Computed properties of CuAuZnPbSe4 (I-4)

This crystal was modelled from Cu2ZnGeS4 (I-4) by replacing 50% of the Cu by Au in an ordered pattern, then replacing S by Se, then replacing Ge by Pb.

How was it computed?
r2SCAN: meta-GGA DFT (our DFT code), gave the structure
PBEsol: plane-wave DFT (our DFT code), relaxed for itself
PET-MAD-S 1.6: machine-learned potential, relaxed for itself
BEEF-vdW: plane-wave DFT (VASP), relaxed for itself

Computing times, on virtual CPUs of a shared AMD EPYC server
Method | k-points | One run
r2SCAN (our DFT code) | 9×9×9 | 2.7 min on 2 CPUs
PBEsol (our DFT code) | 9×9×9 | 2.7 min on 1 CPU
BEEF-vdW (VASP) | 9×9×9 | not given
r2SCAN+SOC (our DFT code) | 9×9×9 | 3.2 min on 4 CPUs
HSE06 (our DFT code) | 9×9×9 | 1.8 min on 16 CPUs
PET-MAD-S 1.6 | n/a | under 1 s on 1 CPU
One run is the wall time to compute the 8-atom cell from scratch, at fixed geometry with those k-points, plus any analysis of its bands, orbitals and charges, which differs between methods.

BEEF-vdW is a GGA with nonlocal correlation for dispersion forces, fitted with surface chemistry in mind. The density of states is a broadened average over interpolated bands, and can be 20% or more from the value at the Fermi level itself.

Where are the atoms?
{"space_group": "I-4 (No. 82)", "abc_angstrom": [5.9, 5.9, 11.638], "angles": [90, 90, 90], "sites": [["Se", "8g", 0.2859, 0.2331, 0.1208], ["Au", "2a", 0, 0, 0], ["Cu", "2d", 0.5, 0, 0.25], ["Zn", "2b", 0, 0, 0.5], ["Pb", "2c", 0, 0.5, 0.25]]}

What is known of its stability?
At 0 K, r2SCAN finds no imaginary vibration at the zone centre.

What does the calculation predict?
Property | Method and value
Formation energy (eV/atom) | r2SCAN gives −0.324, PBEsol gives −0.219, PET-MAD-S 1.6 gives −0.314, BEEF-vdW gives −0.256
Volume per atom (Å³) | r2SCAN gives 25.32, PBEsol gives 24.77, PET-MAD-S 1.6 gives 25.47, BEEF-vdW gives 27.02
Bulk modulus (GPa) | PET-MAD-S 1.6 gives 52
Density of states at E_F (states/eV per atom) | r2SCAN gives 0.35, PBEsol gives 0.39, BEEF-vdW gives 0.49
Highest phonon at Γ (cm⁻¹) | r2SCAN gives 202, PBEsol gives 209, PET-MAD-S 1.6 gives 202

It has no band gap in r2SCAN.